Relaxed structures: PbS

In PbS, one Pb atom in 16 was replaced by Ga or Sb. All runs used one cell of 32 atoms, in which the atoms and the lattice relaxed.

Ga substituting for Pb in PbS (Fm-3m), 1 in 16, spin-polarized, relaxed in r2SCAN:
{"group": "Im-3m", "cell": {"a": 11.875}, "sites": [["Ga", "2a", 0, 0, 0], ["Pb", "6b", 0, 0, 0.5], ["Pb", "24h", 0, 0.2484, 0.2484], ["S", "8c", 0.25, 0.25, 0.25], ["S", "12d", 0, 0.25, 0.5], ["S", "12e", 0, 0, 0.2372]]}

Ga substituting for Pb in PbS (Fm-3m), 1 in 16, spin-polarized, relaxed in PBEsol:
{"group": "Im-3m", "cell": {"a": 11.735}, "sites": [["Ga", "2a", 0, 0, 0], ["Pb", "6b", 0, 0, 0.5], ["Pb", "24h", 0, 0.2486, 0.2486], ["S", "8c", 0.25, 0.25, 0.25], ["S", "12d", 0, 0.25, 0.5], ["S", "12e", 0, 0, 0.2368]]}

Sb substituting for Pb in PbS (Fm-3m), 1 in 16, relaxed in r2SCAN:
{"group": "R3m", "cell": {"a": 16.836, "c": 10.456}, "sites": [["Pb", "9b", 0.0832, 0.1663, 0.6696], ["Pb", "9b", 0.1669, 0.3338, 0.3398], ["Pb", "9b", 0.1689, 0.0845, 0.3404], ["Pb", "18c", 0.0837, 0.4148, 0.6643], ["S", "3a", 0, 0, 0.4997], ["S", "9b", 0.0747, 0.1494, 0.1517], ["S", "9b", 0.1667, 0.3335, 0.8318], ["S", "9b", 0.1755, 0.0877, 0.8269], ["S", "18c", 0.0002, 0.2499, 0.5006], ["Sb", "3a", 0, 0, 0.0232]]}

Sb substituting for Pb in PbS (Fm-3m), 1 in 16, relaxed in PBEsol:
{"group": "R3m", "cell": {"a": 16.659, "c": 10.207}, "sites": [["Pb", "9b", 0.0832, 0.1663, 0.6671], ["Pb", "9b", 0.1672, 0.3343, 0.3361], ["Pb", "9b", 0.1676, 0.0838, 0.335], ["Pb", "18c", 0.0832, 0.4161, 0.6656], ["S", "3a", 0, 0, 0.4994], ["S", "9b", 0.0777, 0.1554, 0.1548], ["S", "9b", 0.1652, 0.0826, 0.8344], ["S", "9b", 0.1667, 0.3334, 0.8327], ["S", "18c", 0.0835, 0.4166, 0.166], ["Sb", "3a", 0, 0, 0.0072]]}
